Crystal record: Mg2CrMn2O8 (Pmn21)

The starting structure is that of Mg2Mn3O8 (Pmn21), with the Mn on one of its sites replaced by Cr.

Method
VASP relaxed the atoms and the lattice in PBE+U, with PBE PAW potentials (O, Mg, Cr_pv, Mn_pv), a 520 eV cutoff, Gaussian smearing of 0.05 eV, U = 3.7 eV on Cr d, U = 3.9 eV on Mn d and 4×5×3 k-points along the computed cell's own vectors. r2SCAN was run once at that geometry, with no U, from the same starting spins. Its potential for Cr has the 3p shell in the core. The spins are collinear and spin–orbit coupling is left out, so no moment has an orbital part. An atom's moment is the part within a sphere round it, so the atoms' moments needn't add up to the cell's. In a test, such moments on V to Ni lay typically 0.2 to 0.4 μB from measured ordered moments. In a test, a search of spin orders like the one below ended with antiparallel spins for three in four known antiferromagnets, and with parallel ones for seven in eight ferromagnets.

Computing times, on virtual CPUs of a shared Intel Xeon server
Method | k-points | Work | Runs | Total CPU time
PBE+U (VASP) | 4×5×3 | 1 cell of 26 atoms, relaxed | 4 | 98 min
r2SCAN (VASP) | 4×5×3 | 1 cell of 26 atoms, fixed geometry | 1 | 68 min
A total includes any relaxation, mostly from another method's geometry, and further runs for band edges, spin states, other properties or references, whose cells and meshes can differ.

The PBE+U formation energy is against the pure elements, each relaxed by the same method but with no U on Cr or Mn. It includes the fitted corrections of Wang et al. (2021) that the Materials Project uses: −0.687 eV for each O, −1.999 eV for each Cr and −1.668 eV for each Mn. In a test on known compounds, such values lay typically 0.05 eV per atom from measured enthalpies, and over 0.18 in one case of ten. It doesn't show whether the crystal is stable against other compounds.

Structure
The crystal is orthorhombic (Pmn21). Its 26-atom cell in JSON:
{"lattice_angstrom": [[5.8295, 0.0, 0.0], [0.0, 5.0252, 0.0], [0.0, 0.0, 9.4448]], "species": ["O", "O", "O", "O", "O", "O", "O", "O", "O", "O", "O", "O", "O", "O", "O", "O", "Mg", "Mg", "Mg", "Mg", "Cr", "Cr", "Mn", "Mn", "Mn", "Mn"], "fractional": [[0.5, 0.1772, 0.8935], [0.5, 0.8406, 0.3906], [0.5, 0.5229, 0.6093], [0.5, 0.45, 0.1147], [0.7201, 0.9887, 0.6195], [0.7413, 0.3451, 0.4012], [0.7587, 0.6549, 0.9012], [0.7799, 0.0113, 0.1195], [0.0, 0.1594, 0.8906], [0.0, 0.4771, 0.1093], [0.0, 0.8228, 0.3935], [0.0, 0.55, 0.6147], [0.2201, 0.0113, 0.1195], [0.2413, 0.6549, 0.9012], [0.2587, 0.3451, 0.4012], [0.2799, 0.9887, 0.6195], [0.5, 0.823, 0.7778], [0.5, 0.8241, 0.179], [0.0, 0.1759, 0.679], [0.0, 0.177, 0.2778], [0.5, 0.188, 0.497], [0.0, 0.812, 0.997], [0.7421, 0.3216, 0.0012], [0.7579, 0.6784, 0.5012], [0.2421, 0.6784, 0.5012], [0.2579, 0.3216, 0.0012]]}

Spin moments in μB, in the same order of atoms:
PBE+U: −0.04 −0.06 −0.06 −0.08 −0.05 −0.11 −0.11 −0.05 −0.06 −0.06 −0.04 −0.08 −0.05 −0.11 −0.11 −0.05 0.00 0.01 0.01 0.00 2.21 2.21 3.13 3.13 3.13 3.13
r2SCAN: 0.05 −0.01 0.00 0.00 −0.01 −0.08 −0.08 −0.01 −0.01 0.00 0.05 0.00 −0.01 −0.08 −0.08 −0.01 0.01 0.01 0.01 0.01 2.13 2.13 2.92 2.92 2.92 2.92

Results
Net spin moment of the 26-atom cell: PBE+U gives 16.00 μB, r2SCAN gives 16.00 μB
Formation energy: PBE+U gives −2.309 eV/atom
Volume: PBE+U gives 10.64 Å³ per atom

In PBE+U the state given has parallel spins, and a gap at the computed k-points. Its spins started with sizes of 4 μB on Cr and 5 μB on Mn. The crystal was first relaxed from a start with parallel spins, and two other patterns of signs were then tried at that geometry. The first state is the one given. The nearest other had antiparallel spins that cancel, and lay 2 meV per atom of Cr or Mn above it. So small a difference leaves the true order open. The relaxation kept the symmetry of the atoms and their starting spins. Any distortions of under 0.02 Å were then averaged out.